Relaxed structures: Pb4SnS5

One point defect at a time was put into Pb4SnS5: S vacancy (site 3 of 3); Pb vacancy (site 2 of 2). The perfect cell has 30 atoms. Its lattice was held, and the atoms relaxed.

A neutral S vacancy (site 3 of 3) in Pb4SnS5 (Immm), 30-atom cell, relaxed in r2SCAN (VASP):
{"group": "C2/m", "cell": {"a": 7.281, "b": 21.015, "c": 10.295, "beta": 90.03}, "sites": [["Pb", "4g", 0, 0.1993, 0], ["Pb", "4g", 0, 0.3999, 0], ["Pb", "8j", 0.1586, 0.096, 0.66], ["Pb", "8j", 0.1655, 0.3008, 0.667], ["S", "4h", 0, 0.2003, 0.5], ["S", "4h", 0, 0.4045, 0.5], ["S", "4i", 0.161, 0.5, 0.1725], ["S", "8j", 0.1657, 0.0971, 0.1658], ["S", "8j", 0.1706, 0.3013, 0.1699], ["Sn", "2a", 0, 0, 0], ["Sn", "4i", 0.1639, 0.5, 0.6649]]}

A neutral S vacancy (site 3 of 3) in Pb4SnS5 (Immm), 30-atom cell, relaxed in LDA (VASP):
{"group": "C2/m", "cell": {"a": 7.13, "b": 20.582, "c": 10.08, "beta": 90.04}, "sites": [["Pb", "4h", 0, 0.1001, 0.5], ["Pb", "4h", 0, 0.3, 0.5], ["Pb", "8j", 0.1582, 0.404, 0.1592], ["Pb", "8j", 0.1655, 0.1988, 0.1665], ["S", "4g", 0, 0.0955, 0], ["S", "4g", 0, 0.2995, 0], ["S", "4i", 0.1603, 0, 0.6719], ["S", "8j", 0.165, 0.4027, 0.6653], ["S", "8j", 0.1726, 0.1978, 0.6716], ["Sn", "2d", 0, 0.5, 0.5], ["Sn", "4i", 0.1656, 0, 0.166]]}

A neutral Pb vacancy (site 2 of 2) in Pb4SnS5 (Immm), 30-atom cell, relaxed in r2SCAN (VASP):
29
Lattice="4.2023 0 -5.9464 8.4045 0 5.9464 -2.1011 -10.5076 2.9732" pbc="T T T"
Sn 4.263 -0.045 -5.796
Pb 2.134 -6.238 -2.99
S 4.202 -4.325 -2.973
S 4.202 -0.065 -2.973
Pb 6.461 -2.08 -2.891
Sn 4.142 -0.045 -0.15
Pb 4.291 -8.424 0.044
S 6.255 -6.299 -0.002
S 2.101 -6.04 0
Pb 8.405 -4.068 0
S 2.101 -1.987 0
S 6.563 -1.849 -0.045
S 10.246 -1.849 0.045
Sn 8.405 -0.013 0
Pb 4.193 -4.169 0.091
S 6.267 -10.437 0.342
Pb 10.348 -2.08 2.891
S 0 -8.682 2.973
S 4.402 -8.665 2.98
S 8.205 -8.665 2.966
Pb 6.303 -6.265 2.973
Pb 2.068 -6.238 2.99
S 4.111 -4.338 2.986
S 8.495 -4.338 2.96
S 6.34 -10.437 5.604
Pb 4.202 -8.478 5.946
Pb 8.316 -8.424 5.903
S 6.351 -6.299 5.948
Pb 8.414 -4.169 5.856

A neutral Pb vacancy (site 2 of 2) in Pb4SnS5 (Immm), 30-atom cell, relaxed in LDA (VASP):
29
Lattice="4.1143 0 -5.8229 8.2285 0 5.8229 -2.0571 -10.2909 2.9114" pbc="T T T"
Pb 2.066 -6.164 -2.912
S 4.114 -4.217 -2.911
Pb 6.267 -2.061 -2.874
S 4.114 -0.04 -2.911
Pb 4.152 -8.251 -0.008
S 6.154 -6.134 -0.004
S 2.057 -5.963 0
Pb 8.229 -4.036 0
S 2.057 -1.955 0
S 6.33 -1.832 -0.037
S 10.127 -1.832 0.037
Sn 4.138 -0.043 -0.011
Sn 8.229 -0.026 0
Sn 12.319 -0.043 0.011
Pb 4.134 -4.053 0.072
S 6.144 -10.242 0.231
S 4.228 -8.454 2.913
S 8.115 -8.454 2.91
S 0 -8.434 2.911
Pb 2.049 -6.164 2.912
Pb 6.171 -6.122 2.911
S 4.057 -4.237 2.925
S 8.286 -4.237 2.898
Pb 10.19 -2.061 2.874
S 6.199 -10.242 5.592
Pb 4.114 -8.282 5.823
Pb 8.191 -8.251 5.831
S 6.189 -6.134 5.827
Pb 8.208 -4.053 5.75
